Relaxed structures: MgCd4ZnS6

One point defect at a time was put into MgCd4ZnS6: Cd vacancy (site 2 of 4); S-on-Cd antisite (site 3 of 4); F interstitial. The perfect cell has 24 atoms. Its lattice was held, and the atoms relaxed.

MgCd4ZnS6 (Pm), relaxed in r2SCAN:
{"group": "Pm", "cell": {"a": 7.059, "b": 4.064, "c": 9.979, "beta": 90.03}, "sites": [["Cd", "1a", 0.3397, 0, 0.3254], ["Cd", "1a", 0.9955, 0, 0.0004], ["Cd", "1b", 0.1718, 0.5, 0.6674], ["Cd", "1b", 0.8281, 0.5, 0.3428], ["Mg", "1b", 0.5025, 0.5, 0.9922], ["S", "1a", 0.3424, 0, 0.0705], ["S", "1a", 0.6626, 0, 0.4367], ["S", "1a", 0.983, 0, 0.7457], ["S", "1b", 0.1698, 0.5, 0.4136], ["S", "1b", 0.5181, 0.5, 0.746], ["S", "1b", 0.8205, 0.5, 0.0882], ["Zn", "1a", 0.666, 0, 0.671]]}

MgCd4ZnS6 (Pm), relaxed in PBEsol:
{"group": "Pm", "cell": {"a": 7.0, "b": 4.036, "c": 9.907, "beta": 90.03}, "sites": [["Cd", "1a", 0.1712, 0, 0.6677], ["Cd", "1a", 0.8286, 0, 0.3423], ["Cd", "1b", 0.3393, 0.5, 0.3264], ["Cd", "1b", 0.9954, 0.5, 0.0002], ["Mg", "1a", 0.502, 0, 0.9922], ["S", "1a", 0.1699, 0, 0.4144], ["S", "1a", 0.5179, 0, 0.7445], ["S", "1a", 0.8223, 0, 0.0883], ["S", "1b", 0.3408, 0.5, 0.0721], ["S", "1b", 0.6634, 0.5, 0.4357], ["S", "1b", 0.9833, 0.5, 0.7459], ["Zn", "1b", 0.6659, 0.5, 0.6703]]}

A neutral Cd vacancy (site 2 of 4) in MgCd4ZnS6 (Pm), 24-atom cell, spin-polarized, relaxed in r2SCAN:
23
Lattice="0 -8.1274 0 -7.0588 4.0637 0.0016 0.0022 -4.0637 -9.9787" pbc="T T T"
Cd -0.045 -8.079 -9.934
Cd -0.045 -4.112 -9.934
S -4.638 -8.128 -9.281
S -4.638 -4.063 -9.281
S -1.248 -10.159 -9.116
S -1.257 -6.096 -9.02
Cd -4.652 -8.136 -6.737
Cd -4.652 -4.055 -6.737
Cd -1.191 -2.032 -6.582
S -5.845 -6.096 -5.851
S -5.883 -2.032 -5.886
S -2.378 -8.147 -5.632
S -2.378 -4.044 -5.632
Cd -5.877 -2.032 -3.359
Cd -5.852 -6.096 -3.315
Zn -2.358 -4.061 -3.306
Zn -2.358 -0.003 -3.306
S -0.129 -8.131 -2.523
S -3.401 -6.096 -2.544
S -0.129 -4.06 -2.523
S -3.416 -2.032 -2.534
Mg -3.502 -6.096 -0.076
Mg -3.479 -2.032 -0.038

A neutral Cd vacancy (site 2 of 4) in MgCd4ZnS6 (Pm), 24-atom cell, spin-polarized, relaxed in PBEsol (doubtful):
23
Lattice="0 -8.0719 0 -7.0001 4.036 0.0018 0.0026 -4.036 -9.9074" pbc="T T T"
Cd -0.05 -8.003 -9.859
Cd -0.05 -4.104 -9.859
S -4.611 -8.069 -9.172
S -4.611 -4.039 -9.172
S -1.215 -10.09 -9.027
S -1.238 -6.054 -8.918
Cd -4.587 -8.12 -6.628
Cd -4.587 -3.988 -6.628
Cd -1.234 -2.018 -6.495
S -5.925 -2.018 -5.868
S -5.802 -6.054 -5.814
S -2.293 -7.997 -5.633
S -2.293 -4.111 -5.633
Cd -5.835 -2.018 -3.377
Zn -2.344 -8.078 -3.334
Cd -5.812 -6.054 -3.298
Zn -2.344 -4.03 -3.334
S -3.398 -2.018 -2.555
S -0.128 -8.069 -2.506
S -3.378 -6.054 -2.54
S -0.128 -4.039 -2.506
Mg -3.475 -6.054 -0.062
Mg -3.434 -2.018 -0.046

A neutral S-on-Cd antisite (site 3 of 4) in MgCd4ZnS6 (Pm), 24-atom cell, relaxed in r2SCAN:
24
Lattice="0 -8.1274 0 -7.0588 4.0637 0.0016 0.0022 -4.0637 -9.9787" pbc="T T T"
Cd -0.082 -8.148 -9.882
Cd -0.082 -4.043 -9.882
S -4.664 -8.156 -9.364
S -4.664 -4.035 -9.364
S -1.326 -10.159 -9.074
S -1.331 -6.096 -9.098
Cd -4.745 -8.094 -6.806
Cd -4.745 -4.097 -6.806
Cd -1.048 -10.159 -6.557
Cd -1.335 -6.096 -6.547
S -5.953 -2.032 -5.903
S -5.781 -6.096 -5.817
S -2.426 -8.2 -5.724
S -2.426 -3.991 -5.724
Zn -2.435 -3.998 -3.448
Cd -5.897 -2.032 -3.419
Zn -2.435 -0.065 -3.448
S -3.487 -2.032 -2.569
S -0.093 -8.422 -2.494
S -2.489 -6.096 -2.465
S -0.093 -3.769 -2.494
S -5.93 2.032 -2.499
Mg -3.526 -6.096 -0.238
Mg -3.566 -2.032 -0.085

A neutral S-on-Cd antisite (site 3 of 4) in MgCd4ZnS6 (Pm), 24-atom cell, relaxed in PBEsol:
24
Lattice="0 -8.0719 0 -7.0001 4.036 0.0018 0.0026 -4.036 -9.9074" pbc="T T T"
Cd -0.106 -8.108 -9.811
Cd -0.106 -4 -9.811
S -4.658 -8.096 -9.275
S -4.658 -4.012 -9.275
S -1.364 -10.09 -9.024
S -1.311 -6.054 -9.029
Cd -4.721 -8.028 -6.741
Cd -4.721 -4.08 -6.741
Cd -1.052 -10.09 -6.541
Cd -1.312 -6.054 -6.502
S -5.897 -2.018 -5.848
S -2.407 -8.142 -5.7
S -5.76 -6.054 -5.74
S -2.407 -3.966 -5.7
Zn -2.371 -3.96 -3.435
Cd -5.839 -2.018 -3.379
Zn -2.371 -0.076 -3.435
S -3.434 -2.018 -2.558
S -0.068 -8.353 -2.467
S -0.068 -3.755 -2.467
S -5.831 2.018 -2.491
S -2.393 -6.054 -2.45
Mg -3.567 -6.054 -0.279
Mg -3.545 -2.018 -0.077

A neutral F interstitial in MgCd4ZnS6 (Pm), 24-atom cell, relaxed in r2SCAN:
25
Lattice="0 -8.1274 0 -7.0588 4.0637 0.0016 0.0022 -4.0637 -9.9787" pbc="T T T"
S -4.534 -8.127 -9.456
S -1.291 -10.192 -9.07
S -1.291 -6.063 -9.07
S -4.948 -4.064 -9.114
Cd -4.664 -8.127 -6.959
Cd -1.297 -6.132 -6.57
Cd -4.82 -4.064 -6.63
Cd -1.297 -1.995 -6.57
S -5.94 -6.185 -5.881
S -5.94 -1.942 -5.881
S -2.463 -4.064 -5.698
S -2.481 -8.127 -5.604
Zn -2.491 -4.064 -3.37
Cd -5.977 -2.012 -3.361
Cd -5.977 2.012 -3.361
Zn -2.481 0 -3.16
S -3.548 -6.028 -2.681
S -3.548 -2.099 -2.681
S -0.183 -8.127 -2.594
S -0.265 -4.064 -2.552
F -2.699 0 -0.861
Mg -3.477 -1.702 -0.211
Mg -3.477 1.702 -0.211
Cd -7.041 -4.064 -0.015
Cd -0.229 -4.064 -0.006

A neutral F interstitial in MgCd4ZnS6 (Pm), 24-atom cell, relaxed in PBEsol:
25
Lattice="0 -8.0719 0 -7.0001 4.036 0.0018 0.0026 -4.036 -9.9074" pbc="T T T"
S -4.49 -8.072 -9.373
S -1.268 -10.128 -9.013
S -1.268 -6.016 -9.013
S -4.916 -4.036 -9.026
Cd -4.626 -8.072 -6.893
Cd -4.781 -4.036 -6.564
Cd -1.281 -6.09 -6.536
Cd -1.281 -1.982 -6.536
S -5.891 -6.144 -5.832
S -5.891 -1.928 -5.832
S -2.434 -4.036 -5.67
S -2.45 -8.072 -5.575
Zn -2.465 -4.036 -3.355
Cd -5.932 -2.002 -3.332
Cd -5.932 2.002 -3.332
Zn -2.463 0 -3.157
S -3.519 -5.987 -2.675
S -3.519 -2.084 -2.675
S -0.182 -8.072 -2.566
S -0.258 -4.036 -2.53
F -2.696 0 -0.858
Mg -3.466 -1.706 -0.203
Mg -3.466 1.706 -0.203
Cd -6.967 -4.036 -0.01
Cd -0.227 -4.036 -0.006
